Relaxed structures: Ge7C

In Ge7C, every Ge atom was replaced by Si or Sn. Each began in the structure of Ge7C, and the atoms and the lattice relaxed within its symmetry.

Ge7C (Pm), relaxed in PBEsol (GPAW):
{"group": "Pm", "cell": {"a": 6.293, "b": 3.805, "c": 6.625, "beta": 90.34}, "sites": [["C", "1b", 0.4409, 0.5, 0.666], ["Ge", "1a", 0.0456, 0, 0.1623], ["Ge", "1a", 0.4326, 0, 0.1667], ["Ge", "1a", 0.5441, 0, 0.7967], ["Ge", "1a", 0.9414, 0, 0.815], ["Ge", "1b", 0.1189, 0.5, 0.6676], ["Ge", "1b", 0.545, 0.5, 0.3761], ["Ge", "1b", 0.9314, 0.5, 0.3496]]}

Si7C (Pm), relaxed in r2SCAN (VASP):
{"group": "Pm", "cell": {"a": 6.034, "b": 3.622, "c": 6.334, "beta": 90.4}, "sites": [["C", "1b", 0.4393, 0.5, 0.6662], ["Si", "1a", 0.0474, 0, 0.1622], ["Si", "1a", 0.433, 0, 0.1676], ["Si", "1a", 0.5453, 0, 0.7993], ["Si", "1a", 0.9416, 0, 0.8157], ["Si", "1b", 0.117, 0.5, 0.6655], ["Si", "1b", 0.5454, 0.5, 0.3759], ["Si", "1b", 0.9311, 0.5, 0.3476]]}

Sn7C (Pm), relaxed in r2SCAN (VASP):
{"group": "Pm", "cell": {"a": 7.214, "b": 4.339, "c": 7.58, "beta": 90.3}, "sites": [["C", "1b", 0.4441, 0.5, 0.6662], ["Sn", "1a", 0.0445, 0, 0.162], ["Sn", "1a", 0.4337, 0, 0.1619], ["Sn", "1a", 0.5355, 0, 0.7827], ["Sn", "1a", 0.9382, 0, 0.8105], ["Sn", "1b", 0.136, 0.5, 0.6718], ["Sn", "1b", 0.5394, 0.5, 0.3859], ["Sn", "1b", 0.9287, 0.5, 0.359]]}

Sn7C (Pm), relaxed in PBEsol (GPAW):
{"group": "Pm", "cell": {"a": 7.171, "b": 4.306, "c": 7.49, "beta": 90.31}, "sites": [["C", "1b", 0.4462, 0.5, 0.6678], ["Sn", "1a", 0.0448, 0, 0.1618], ["Sn", "1a", 0.4347, 0, 0.1598], ["Sn", "1a", 0.5329, 0, 0.7789], ["Sn", "1a", 0.9349, 0, 0.808], ["Sn", "1b", 0.1392, 0.5, 0.6756], ["Sn", "1b", 0.5388, 0.5, 0.3858], ["Sn", "1b", 0.9285, 0.5, 0.3624]]}

Si7C (Pm), held on the lattice of Ge7C, relaxed in r2SCAN (VASP):
{"group": "Pm", "cell": {"a": 6.291, "b": 3.804, "c": 6.626, "beta": 90.25}, "sites": [["C", "1b", 0.4354, 0.5, 0.659], ["Si", "1a", 0.0472, 0, 0.1652], ["Si", "1a", 0.4301, 0, 0.1727], ["Si", "1a", 0.5473, 0, 0.8003], ["Si", "1a", 0.9489, 0, 0.8188], ["Si", "1b", 0.1142, 0.5, 0.6635], ["Si", "1b", 0.545, 0.5, 0.3746], ["Si", "1b", 0.932, 0.5, 0.3459]]}

Si7C (Pm), held on the lattice of Ge7C, relaxed in PBEsol (GPAW):
{"group": "Pm", "cell": {"a": 6.293, "b": 3.805, "c": 6.624, "beta": 90.34}, "sites": [["C", "1b", 0.4366, 0.5, 0.6604], ["Si", "1a", 0.0463, 0, 0.1647], ["Si", "1a", 0.4305, 0, 0.1719], ["Si", "1a", 0.5457, 0, 0.798], ["Si", "1a", 0.9481, 0, 0.8174], ["Si", "1b", 0.1168, 0.5, 0.6641], ["Si", "1b", 0.5445, 0.5, 0.3763], ["Si", "1b", 0.9316, 0.5, 0.3472]]}
